Hexagonal Pt3InSb from first principles

Pt3InSb was built from Ni3InSb (P-6m2) by replacing Ni by Pt.

Method
The geometry is from r2SCAN (our DFT code, 500 eV cutoff) under symmetry constraints. Values from the hybrid HSE06 (our DFT code), PBEsol (our DFT code) and the machine-learned potential MACE-MPA-0 follow a separate relaxation.

Computing times, on virtual CPUs of a shared AMD EPYC server
Method | k-points | One run
r2SCAN (our DFT code) | 10×10×7 | 43 s on 1 CPU
r2SCAN (GPAW) | 10×10×7 | not given
PBEsol (our DFT code) | 10×10×7 | 29 s on 1 CPU
r2SCAN+rVV10 (our DFT code) | 10×10×7 | 24 s on 1 CPU
HSE06 (our DFT code) | 8×8×6 | 60 s on 4 CPUs
MACE-MPA-0 | n/a | under 1 s on 1 CPU
One run is the wall time to compute the 5-atom cell from scratch, at fixed geometry with those k-points, plus any analysis of its bands, orbitals and charges, which differs between methods.

A machine-learned potential finds that this structure, once disturbed, distorts and gains at least 18 meV per atom. HSE06 tends to make a metal's bands too wide and its moments too large, so a GGA is often nearer to measurement. The density of states is a broadened average over interpolated bands, and can be 20% or more from the value at the Fermi level itself.

Structure
The crystal is hexagonal (P-6m2). Its primitive cell in extended XYZ format, in Å:
5
Lattice="4.4547 0 0 -2.2273 3.8579 0 0 0 5.5752" pbc="T T T"
Pt 0 0 0
Pt 0 2.572 1.437
Pt 0 2.572 4.138
In 0 0 2.788
Sb 2.227 1.286 0

Properties
Method | Formation energy (eV/atom) | Volume per atom (Å³) | Density of states at E_F (states/eV per atom) | Highest phonon at Γ (cm⁻¹)
r2SCAN | −0.295 | 19.16 | 0.47 | n/a
HSE06 | −0.424 | 18.99 | 0.35 | 212
PBEsol | −0.246 | 18.91 | 0.50 | 209
MACE-MPA-0 | −0.319 | 19.76 | n/a | 194

It has no band gap in r2SCAN. It has none in HSE06 either.

Stability
At 0 K, PBEsol finds it unstable against strain.